Relaxed structures: TiAl

In TiAl, every Al atom was replaced by Ge or Ag. Each began in the structure of TiAl, and the atoms and the lattice relaxed within its symmetry.

TiAl (P-3m1), relaxed in PW91 (VASP):
{"group": "P-3m1", "cell": {"a": 2.958, "c": 8.931}, "sites": [["Al", "2d", "1/3", "2/3", 0.3764], ["Ti", "2d", "1/3", "2/3", 0.8761]]}

TiAl (P-3m1), relaxed in r2SCAN (our DFT code):
{"group": "P-3m1", "cell": {"a": 2.939, "c": 8.906}, "sites": [["Al", "2d", "1/3", "2/3", 0.3771], ["Ti", "2d", "1/3", "2/3", 0.8755]]}

TiGe (P-3m1), unstable to distortion according to a learned potential, relaxed in PBEsol (our DFT code):
{"group": "P-3m1", "cell": {"a": 2.991, "c": 8.719}, "sites": [["Ge", "2d", "1/3", "2/3", 0.3703], ["Ti", "2d", "1/3", "2/3", 0.8747]]}

TiAg (P-3m1), relaxed in PBEsol (our DFT code):
{"group": "P-3m1", "cell": {"a": 2.891, "c": 9.234}, "sites": [["Ag", "2d", "1/3", "2/3", 0.3705], ["Ti", "2d", "1/3", "2/3", 0.8828]]}

TiAg (P-3m1), relaxed in PW91 (VASP):
{"group": "P-3m1", "cell": {"a": 2.944, "c": 9.386}, "sites": [["Ag", "2d", "1/3", "2/3", 0.3689], ["Ti", "2d", "1/3", "2/3", 0.8845]]}

TiAg (P-3m1), relaxed in r2SCAN (our DFT code):
{"group": "P-3m1", "cell": {"a": 2.935, "c": 9.287}, "sites": [["Ag", "2d", "1/3", "2/3", 0.37], ["Ti", "2d", "1/3", "2/3", 0.8836]]}

TiAg (P-3m1), relaxed in LDA (SIESTA):
{"group": "P-3m1", "cell": {"a": 2.853, "c": 9.163}, "sites": [["Ag", "2d", "1/3", "2/3", 0.3709], ["Ti", "2d", "1/3", "2/3", 0.8824]]}
